Relaxed structures: Mg4SSe2Te

In Mg4SSe2Te, every Mg atom was replaced by Zn or Cd. Each began in the structure of Mg4SSe2Te, and the atoms and the lattice relaxed within its symmetry.

Mg4SSe2Te (I-42m), relaxed in PBEsol (VASP):
{"group": "I-42m", "cell": {"a": 6.003, "c": 11.886}, "sites": [["Mg", "8i", 0.2284, 0.2284, 0.6272], ["S", "2b", 0, 0, 0.5], ["Se", "4d", 0, 0.5, 0.25], ["Te", "2a", 0, 0, 0]]}

Mg4SSe2Te (I-42m), relaxed in SCAN+rVV10 (VASP):
{"group": "I-42m", "cell": {"a": 5.986, "c": 11.868}, "sites": [["Mg", "8i", 0.2285, 0.2285, 0.6273], ["S", "2b", 0, 0, 0.5], ["Se", "4d", 0, 0.5, 0.25], ["Te", "2a", 0, 0, 0]]}

Mg4SSe2Te (I-42m), relaxed in SCAN0 (VASP):
{"group": "I-42m", "cell": {"a": 5.978, "c": 11.855}, "sites": [["Mg", "8i", 0.2288, 0.2288, 0.6273], ["S", "2b", 0, 0, 0.5], ["Se", "4d", 0, 0.5, 0.25], ["Te", "2a", 0, 0, 0]]}

Mg4SSe2Te (I-42m), relaxed in HSE06 (VASP):
{"group": "I-42m", "cell": {"a": 6.011, "c": 11.923}, "sites": [["Mg", "8i", 0.2288, 0.2288, 0.6272], ["S", "2b", 0, 0, 0.5], ["Se", "4d", 0, 0.5, 0.25], ["Te", "2a", 0, 0, 0]]}

Mg4SSe2Te (I-42m), relaxed in AM05 (SIESTA):
{"group": "I-42m", "cell": {"a": 6.054, "c": 12.034}, "sites": [["Mg", "8i", 0.2298, 0.2298, 0.627], ["S", "2b", 0, 0, 0.5], ["Se", "4d", 0, 0.5, 0.25], ["Te", "2a", 0, 0, 0]]}

Zn4SSe2Te (I-42m), relaxed in SCAN+rVV10 (VASP):
{"group": "I-42m", "cell": {"a": 5.67, "c": 11.338}, "sites": [["S", "2b", 0, 0, 0.5], ["Se", "4d", 0, 0.5, 0.25], ["Te", "2a", 0, 0, 0], ["Zn", "8i", 0.2301, 0.2301, 0.6257]]}

Cd4SSe2Te (I-42m), relaxed in PBEsol (VASP):
{"group": "I-42m", "cell": {"a": 6.13, "c": 12.215}, "sites": [["Cd", "8i", 0.2321, 0.2321, 0.6264], ["S", "2b", 0, 0, 0.5], ["Se", "4d", 0, 0.5, 0.25], ["Te", "2a", 0, 0, 0]]}

Cd4SSe2Te (I-42m), relaxed in SCAN+rVV10 (VASP):
{"group": "I-42m", "cell": {"a": 6.141, "c": 12.247}, "sites": [["Cd", "8i", 0.2325, 0.2325, 0.6263], ["S", "2b", 0, 0, 0.5], ["Se", "4d", 0, 0.5, 0.25], ["Te", "2a", 0, 0, 0]]}

Cd4SSe2Te (I-42m), relaxed in SCAN0 (VASP):
{"group": "I-42m", "cell": {"a": 6.136, "c": 12.262}, "sites": [["Cd", "8i", 0.233, 0.233, 0.6269], ["S", "2b", 0, 0, 0.5], ["Se", "4d", 0, 0.5, 0.25], ["Te", "2a", 0, 0, 0]]}

Cd4SSe2Te (I-42m), relaxed in AM05 (SIESTA):
{"group": "I-42m", "cell": {"a": 6.131, "c": 12.187}, "sites": [["Cd", "8i", 0.2311, 0.2311, 0.6263], ["S", "2b", 0, 0, 0.5], ["Se", "4d", 0, 0.5, 0.25], ["Te", "2a", 0, 0, 0]]}
